Relaxed structures: Ba2Cu2STeF2

In Ba2Cu2STeF2, every Cu atom was replaced by Li or Au. Each began in the structure of Ba2Cu2STeF2, and the atoms and the lattice relaxed within its symmetry.

Ba2Cu2STeF2 (P4mm), unstable to distortion according to a learned potential, relaxed in PBEsol (Quantum ESPRESSO):
{"group": "P4mm", "cell": {"a": 4.188, "c": 9.285}, "sites": [["Ba", "1a", 0, 0, 0.0005], ["Ba", "1b", 0.5, 0.5, 0.3376], ["Cu", "2c", 0, 0.5, 0.7056], ["F", "2c", 0, 0.5, 0.1701], ["S", "1b", 0.5, 0.5, 0.8353], ["Te", "1a", 0, 0, 0.5314]]}

Ba2Cu2STeF2 (P4mm), unstable to distortion according to a learned potential, relaxed in r2SCAN (VASP):
{"group": "P4mm", "cell": {"a": 4.244, "c": 9.342}, "sites": [["Ba", "1a", 0, 0, 0.002], ["Ba", "1b", 0.5, 0.5, 0.3353], ["Cu", "2c", 0, 0.5, 0.7038], ["F", "2c", 0, 0.5, 0.1704], ["S", "1b", 0.5, 0.5, 0.837], ["Te", "1a", 0, 0, 0.5334]]}

Ba2Li2STeF2 (P4mm), relaxed in PBEsol (Quantum ESPRESSO):
{"group": "P4mm", "cell": {"a": 4.296, "c": 9.41}, "sites": [["Ba", "1a", 0, 0, 0.0103], ["Ba", "1b", 0.5, 0.5, 0.3317], ["F", "2c", 0, 0.5, 0.1708], ["Li", "2c", 0, 0.5, 0.7025], ["S", "1b", 0.5, 0.5, 0.8438], ["Te", "1a", 0, 0, 0.5238]]}

Ba2Li2STeF2 (P4mm), relaxed in r2SCAN (VASP):
{"group": "P4mm", "cell": {"a": 4.337, "c": 9.482}, "sites": [["Ba", "1a", 0, 0, 0.0119], ["Ba", "1b", 0.5, 0.5, 0.3302], ["F", "2c", 0, 0.5, 0.1708], ["Li", "2c", 0, 0.5, 0.7023], ["S", "1b", 0.5, 0.5, 0.8433], ["Te", "1a", 0, 0, 0.5247]]}

Ba2Au2STeF2 (P4mm), unstable to distortion according to a learned potential, relaxed in PBEsol (Quantum ESPRESSO) (doubtful: two programs disagree under PBEsol):
{"group": "P4mm", "cell": {"a": 4.356, "c": 9.26}, "sites": [["Au", "2c", 0, 0.5, 0.7011], ["Ba", "1a", 0, 0, 0.0076], ["Ba", "1b", 0.5, 0.5, 0.3296], ["F", "2c", 0, 0.5, 0.1722], ["S", "1b", 0.5, 0.5, 0.8674], ["Te", "1a", 0, 0, 0.5049]]}

Ba2Au2STeF2 (P4mm), unstable to distortion according to a learned potential, relaxed in r2SCAN (VASP) (doubtful: two programs disagree under PBEsol):
{"group": "P4mm", "cell": {"a": 4.416, "c": 9.318}, "sites": [["Au", "2c", 0, 0.5, 0.6942], ["Ba", "1a", 0, 0, 0.0083], ["Ba", "1b", 0.5, 0.5, 0.3254], ["F", "2c", 0, 0.5, 0.1752], ["S", "1b", 0.5, 0.5, 0.8755], ["Te", "1a", 0, 0, 0.5084]]}
